Relaxed structures: InGaSb2

One point defect at a time was put into InGaSb2: Sb-on-Ga antisite; Li interstitial; F interstitial. The perfect cell has 32 atoms. Its lattice was held, and the atoms relaxed.

A neutral Sb-on-Ga antisite in InGaSb2 (P-4m2), 32-atom cell, spin-polarized, relaxed in PBEsol (VASP):
{"group": "I-42m", "cell": {"a": 12.638, "c": 12.652}, "sites": [["Ga", "2b", 0, 0, 0.5], ["Ga", "4c", 0, 0.5, 0], ["Ga", "8i", 0.244, 0.244, 0.5018], ["In", "16j", 0.0016, 0.253, 0.2512], ["Sb", "2a", 0, 0, 0], ["Sb", "8i", 0.1223, 0.1223, 0.382], ["Sb", "8i", 0.138, 0.138, 0.8755], ["Sb", "16j", 0.1241, 0.3752, 0.6153]]}

A neutral Li interstitial in InGaSb2 (P-4m2), 32-atom cell, relaxed in PBEsol (VASP):
{"group": "I-42m", "cell": {"a": 12.638, "c": 12.652}, "sites": [["Ga", "4d", 0, 0.5, 0.25], ["Ga", "4e", 0, 0, 0.2509], ["Ga", "8i", 0.2468, 0.2468, 0.7527], ["In", "8f", 0, 0.2524, 0], ["In", "8g", 0, 0.2497, 0.5], ["Li", "2a", 0, 0, 0], ["Sb", "8i", 0.1245, 0.1245, 0.633], ["Sb", "8i", 0.1272, 0.1272, 0.1356], ["Sb", "16j", 0.1241, 0.3749, 0.3663]]}

A neutral F interstitial in InGaSb2 (P-4m2), 32-atom cell, spin-polarized, relaxed in PBEsol (VASP):
{"group": "I-42m", "cell": {"a": 12.638, "c": 12.652}, "sites": [["F", "2a", 0, 0, 0], ["Ga", "4d", 0, 0.5, 0.25], ["Ga", "4e", 0, 0, 0.2503], ["Ga", "8i", 0.2482, 0.2482, 0.2485], ["In", "8f", 0, 0.2494, 0], ["In", "8g", 0, 0.2502, 0.5], ["Sb", "8i", 0.1235, 0.1235, 0.1323], ["Sb", "8i", 0.1255, 0.1255, 0.6338], ["Sb", "16j", 0.125, 0.3747, 0.8663]]}
